Crystal record: BaSrCo2O6 (P4/mmm)

The starting structure is that of SrCoO3 (P4/mbm), with 1/2 of the Sr replaced by Ba in one ordered arrangement.

Structure relaxed by r2SCAN in the program VASP. Relaxed separately: PBEsol (GPAW) and the machine-learned potential SevenNet-0.

Computing times, on virtual CPUs of a shared Intel Xeon server
Method | k-points | One run
r2SCAN (VASP) | 6×6×9 | not given
r2SCAN (GPAW) | 6×6×9 | 4.4 min on 8 CPUs
PBEsol (GPAW) | 6×6×9 | 1.8 min on 8 CPUs
revTPSS (VASP) | 6×6×9 | not given
SevenNet-0 | n/a | under 1 s on 1 CPU
One run is the wall time to compute the 10-atom cell from scratch, at fixed geometry with those k-points, plus any analysis of its bands, orbitals and charges, which differs between methods.

A machine-learned potential finds that this structure, once disturbed, distorts and gains at least 34 meV per atom. r2SCAN tends to overstate a metal's moments. r2SCAN often misses the gap of magnetic compounds like this one. The density of states is a broadened average over interpolated bands, and can be 20% or more from the value at the Fermi level itself. Bulk BaSrCo2O6 was computed with parallel spins. At its relaxed geometry under PBEsol, one antiparallel start ends about 260 meV per magnetic atom higher, and no other order was tried. That test may not hold for r2SCAN, which finds much larger moments.

Tetragonal, P4/mmm (No. 123), with a = 5.476 Å, c = 3.834 Å
O 4j (0.245, 0.245, 0), 2e (0, 1/2, 1/2)
Co 2f (0, 1/2, 0)
Sr 1b (0, 0, 1/2)
Ba 1d (1/2, 1/2, 1/2)

Formation energy (eV/atom): r2SCAN gives −1.931, PBEsol gives −1.733
Spin moment per atom (μB): r2SCAN gives 0.59, PBEsol gives 0.52
Volume per atom (Å³): r2SCAN gives 11.50, PBEsol gives 11.31, SevenNet-0 gives 12.15
Density of states at E_F (states/eV per atom): r2SCAN gives 0.61, PBEsol gives 0.70

It has no band gap in r2SCAN, and the states at the Fermi level are mainly Co d and O p. Local-orbital PBEsol in the program CP2K has no result, as it didn't converge within the allowed steps.

At 0 K, SevenNet-0 finds it unstable, with imaginary vibration at the zone centre (down to 283i cm⁻¹). In r2SCAN another structure, of space group P-6m2, lies 125 meV/atom lower.